Relaxed structures: ZrTi4Fe5

One point defect at a time was put into ZrTi4Fe5: Ti vacancy (site 1 of 2); Zr vacancy; Ti-on-Zr antisite. The perfect cell has 40 atoms. Its lattice was held, and the atoms relaxed.

ZrTi4Fe5 (P4/mmm), relaxed in r2SCAN:
{"group": "P4/mmm", "cell": {"a": 2.981, "c": 14.954}, "sites": [["Fe", "1d", 0.5, 0.5, 0.5], ["Fe", "2h", 0.5, 0.5, 0.1118], ["Fe", "2h", 0.5, 0.5, 0.3054], ["Ti", "2g", 0, 0, 0.2069], ["Ti", "2g", 0, 0, 0.4023], ["Zr", "1a", 0, 0, 0]]}

ZrTi4Fe5 (P4/mmm), relaxed in r2SCAN+rVV10:
{"group": "P4/mmm", "cell": {"a": 2.972, "c": 14.917}, "sites": [["Fe", "1d", 0.5, 0.5, 0.5], ["Fe", "2h", 0.5, 0.5, 0.1118], ["Fe", "2h", 0.5, 0.5, 0.3054], ["Ti", "2g", 0, 0, 0.2069], ["Ti", "2g", 0, 0, 0.4023], ["Zr", "1a", 0, 0, 0]]}

A neutral Ti vacancy (site 1 of 2) in ZrTi4Fe5 (P4/mmm), 40-atom cell, relaxed in r2SCAN:
{"group": "I4mm", "cell": {"a": 5.961, "c": 29.908}, "sites": [["Fe", "8c", 0.2445, 0.2445, 0.5554], ["Fe", "8c", 0.2458, 0.2458, 0.6528], ["Fe", "8c", 0.2485, 0.2485, 0.9448], ["Fe", "8c", 0.249, 0.249, 0.25], ["Fe", "8c", 0.25, 0.25, 0.3476], ["Ti", "2a", 0, 0, 0.1954], ["Ti", "2a", 0, 0, 0.2969], ["Ti", "2a", 0, 0, 0.3965], ["Ti", "2a", 0, 0, 0.6033], ["Ti", "2a", 0, 0, 0.6996], ["Ti", "2a", 0, 0, 0.7984], ["Ti", "2a", 0, 0, 0.8981], ["Ti", "4b", 0, 0.5, 0.1034], ["Ti", "4b", 0, 0.5, 0.2], ["Ti", "4b", 0, 0.5, 0.2982], ["Ti", "4b", 0, 0.5, 0.3968], ["Zr", "2a", 0, 0, 0.0067], ["Zr", "2a", 0, 0, 0.5011], ["Zr", "4b", 0, 0.5, 0.0007]]}

A neutral Ti vacancy (site 1 of 2) in ZrTi4Fe5 (P4/mmm), 40-atom cell, relaxed in PBEsol:
{"group": "I4mm", "cell": {"a": 5.91, "c": 29.697}, "sites": [["Fe", "8c", 0.2454, 0.2454, 0.5561], ["Fe", "8c", 0.247, 0.247, 0.6526], ["Fe", "8c", 0.2485, 0.2485, 0.9446], ["Fe", "8c", 0.249, 0.249, 0.2498], ["Fe", "8c", 0.25, 0.25, 0.3474], ["Ti", "2a", 0, 0, 0.1953], ["Ti", "2a", 0, 0, 0.2968], ["Ti", "2a", 0, 0, 0.3963], ["Ti", "2a", 0, 0, 0.6035], ["Ti", "2a", 0, 0, 0.6997], ["Ti", "2a", 0, 0, 0.7985], ["Ti", "2a", 0, 0, 0.8981], ["Ti", "4b", 0, 0.5, 0.1035], ["Ti", "4b", 0, 0.5, 0.2], ["Ti", "4b", 0, 0.5, 0.2982], ["Ti", "4b", 0, 0.5, 0.3968], ["Zr", "2a", 0, 0, 0.0067], ["Zr", "2a", 0, 0, 0.5008], ["Zr", "4b", 0, 0.5, 0.0008]]}

A neutral Zr vacancy in ZrTi4Fe5 (P4/mmm), 40-atom cell, relaxed in r2SCAN (doubtful: the result may have an error that comes from the set-up or the analysis):
{"group": "I4/mmm", "cell": {"a": 5.961, "c": 29.908}, "sites": [["Fe", "8f", 0.25, 0.25, 0.25], ["Fe", "16m", 0.2479, 0.2479, 0.4438], ["Fe", "16m", 0.2493, 0.2493, 0.1527], ["Ti", "4e", 0, 0, 0.0987], ["Ti", "4e", 0, 0, 0.1997], ["Ti", "4e", 0, 0, 0.2991], ["Ti", "4e", 0, 0, 0.3978], ["Ti", "8g", 0, 0.5, 0.1026], ["Ti", "8g", 0, 0.5, 0.2008], ["Zr", "2b", 0, 0, 0.5], ["Zr", "4c", 0, 0.5, 0]]}

A neutral Zr vacancy in ZrTi4Fe5 (P4/mmm), 40-atom cell, relaxed in PBEsol (doubtful: the result may have an error that comes from the set-up or the analysis):
{"group": "I4/mmm", "cell": {"a": 5.91, "c": 29.697}, "sites": [["Fe", "8f", 0.25, 0.25, 0.25], ["Fe", "16m", 0.2486, 0.2486, 0.4439], ["Fe", "16m", 0.2493, 0.2493, 0.1526], ["Ti", "4e", 0, 0, 0.0987], ["Ti", "4e", 0, 0, 0.1996], ["Ti", "4e", 0, 0, 0.299], ["Ti", "4e", 0, 0, 0.3978], ["Ti", "8g", 0, 0.5, 0.1025], ["Ti", "8g", 0, 0.5, 0.2008], ["Zr", "2b", 0, 0, 0.5], ["Zr", "4c", 0, 0.5, 0]]}

A neutral Ti-on-Zr antisite in ZrTi4Fe5 (P4/mmm), 40-atom cell, relaxed in r2SCAN (doubtful: the result may have an error that comes from the set-up or the analysis):
{"group": "I4/mmm", "cell": {"a": 5.961, "c": 29.908}, "sites": [["Fe", "8f", 0.25, 0.25, 0.25], ["Fe", "16m", 0.2463, 0.2463, 0.0543], ["Fe", "16m", 0.2498, 0.2498, 0.348], ["Ti", "2a", 0, 0, 0], ["Ti", "4e", 0, 0, 0.1018], ["Ti", "4e", 0, 0, 0.2007], ["Ti", "4e", 0, 0, 0.299], ["Ti", "4e", 0, 0, 0.3971], ["Ti", "8g", 0, 0.5, 0.1028], ["Ti", "8g", 0, 0.5, 0.2009], ["Zr", "2b", 0, 0, 0.5], ["Zr", "4c", 0, 0.5, 0]]}

A neutral Ti-on-Zr antisite in ZrTi4Fe5 (P4/mmm), 40-atom cell, relaxed in PBEsol (doubtful: the result may have an error that comes from the set-up or the analysis):
{"group": "I4/mmm", "cell": {"a": 5.91, "c": 29.697}, "sites": [["Fe", "8f", 0.25, 0.25, 0.25], ["Fe", "16m", 0.2462, 0.2462, 0.0545], ["Fe", "16m", 0.2498, 0.2498, 0.3479], ["Ti", "2a", 0, 0, 0], ["Ti", "4e", 0, 0, 0.1018], ["Ti", "4e", 0, 0, 0.2007], ["Ti", "4e", 0, 0, 0.299], ["Ti", "4e", 0, 0, 0.397], ["Ti", "8g", 0, 0.5, 0.1028], ["Ti", "8g", 0, 0.5, 0.2009], ["Zr", "2b", 0, 0, 0.5], ["Zr", "4c", 0, 0.5, 0]]}

A neutral Ti-on-Zr antisite in ZrTi4Fe5 (P4/mmm), 40-atom cell, relaxed in r2SCAN+rVV10 (doubtful: the result may have an error that comes from the set-up or the analysis):
{"group": "I4/mmm", "cell": {"a": 5.944, "c": 29.834}, "sites": [["Fe", "8f", 0.25, 0.25, 0.25], ["Fe", "16m", 0.2463, 0.2463, 0.0543], ["Fe", "16m", 0.2498, 0.2498, 0.348], ["Ti", "2a", 0, 0, 0], ["Ti", "4e", 0, 0, 0.1018], ["Ti", "4e", 0, 0, 0.2007], ["Ti", "4e", 0, 0, 0.299], ["Ti", "4e", 0, 0, 0.3971], ["Ti", "8g", 0, 0.5, 0.1028], ["Ti", "8g", 0, 0.5, 0.2009], ["Zr", "2b", 0, 0, 0.5], ["Zr", "4c", 0, 0.5, 0]]}
